Computed properties of AuInTe2 (P-4m2)

AuInTe2 was derived from CuInTe2 (P-4m2) by replacing Cu by Au.

VASP relaxed the cell in r2SCAN, with PBE PAW potentials (In_d, Te, Au), a 500 eV cutoff, Gaussian smearing of 0.02 eV. A copy was also relaxed with PBEsol (VASP) and the machine-learned potential PET-OMAD-S.

Computing times, on virtual CPUs of a shared Intel Xeon server
Method | k-points | One run
r2SCAN (VASP) | 6×6×4 | not given
PBEsol (VASP) | 6×6×4 | not given
MS2 (GPAW) | 6×6×4 | 1.7 min on 2 CPUs
HSE06 (VASP) | 3×3×3 | not given
PET-OMAD-S | n/a | under 1 s on 1 CPU
One run is the wall time to compute the 4-atom cell from scratch, at fixed geometry with those k-points, plus any analysis of its bands, orbitals and charges, which differs between methods.

A machine-learned potential finds that this structure, once disturbed, distorts and gains at least 18 meV per atom.

The crystal is tetragonal (P-4m2). Its primitive cell in extended XYZ format, in Å:
4
Lattice="4.5574 0 0 0 4.5574 0 0 0 6.4209" pbc="T T T"
Au 0 0 0
In 2.279 2.279 3.21
Te 0 2.279 1.509
Te 2.279 0 4.912

In has 4 Te at 2.84 Å.

Property | Method and value
Formation energy (eV/atom) | r2SCAN gives −0.295, PBEsol gives −0.168
Volume per atom (Å³) | r2SCAN gives 33.34, PBEsol gives 32.65, PET-OMAD-S gives 32.91
Bulk modulus (GPa) | PBEsol gives 50
Shear modulus (GPa) | PBEsol gives 15
Debye temperature from elasticity (K) | PBEsol gives 152
Highest TO phonon at Γ (cm⁻¹) | PBEsol gives 165, PET-OMAD-S gives 162

It has no band gap in r2SCAN.

At 0 K, PBEsol finds no imaginary vibration at the zone centre, though PET-OMAD-S finds a vibration that is very soft or unstable.